Cubic ZrNb2 from first principles

ZrNb2 was derived from ZrV2 (Fd-3m) by replacing V by Nb.

We optimised the atoms and lattice with plane-wave r2SCAN in VASP, keeping the symmetry. For comparison we relaxed it with PBEsol (VASP), the machine-learned potential PET-OMat-S and WC (Quantum ESPRESSO).

Computing times, on virtual CPUs of a shared Intel Xeon server
Method | k-points | One run
r2SCAN (VASP) | 8×8×8 | not given
r2SCAN (GPAW) | 8×8×8 | 2.6 min on 8 CPUs
PBEsol (VASP) | 8×8×8 | not given
WC (Quantum ESPRESSO) | 8×8×8 | not given
SCAN (VASP) | 8×8×8 | not given
PET-OMat-S | n/a | under 1 s on 1 CPU
One run is the wall time to compute the 6-atom cell from scratch, at fixed geometry with those k-points, plus any analysis of its bands, orbitals and charges, which differs between methods.

The density of states is a broadened average over interpolated bands, and can be 20% or more from the value at the Fermi level itself.

The crystal is cubic (Fd-3m). Its primitive cell in extended XYZ format, in Å:
6
Lattice="0 3.9228 3.9228 3.9228 0 3.9228 3.9228 3.9228 0" pbc="T T T"
Nb 2.942 4.903 2.942
Nb 2.942 2.942 4.903
Nb 4.903 2.942 2.942
Nb 4.903 4.903 4.903
Zr 1.961 1.961 1.961
Zr 0 0 0

At 0 K, PBEsol finds no imaginary vibration at the zone centre. In r2SCAN it is unstable against its elements.

Formation energy (eV/atom): r2SCAN gives 0.050, PBEsol gives 0.049, PET-OMat-S gives 0.042, WC gives 0.047
Volume per atom (Å³): r2SCAN gives 20.12, PBEsol gives 19.50, PET-OMat-S gives 20.37, WC gives 19.62
Bulk modulus (GPa): PBEsol gives 150, PET-OMat-S gives 131
Density of states at E_F (states/eV per atom): r2SCAN gives 1.87, PBEsol gives 1.78, WC gives 1.79
Shear modulus (GPa): PBEsol gives 30, PET-OMat-S gives 20
Debye temperature from elasticity (K): PBEsol gives 245, PET-OMat-S gives 203
Highest phonon at Γ (cm⁻¹): PBEsol gives 287, PET-OMat-S gives 283

It has no band gap in r2SCAN, and the states at the Fermi level are mainly Nb d and Zr d.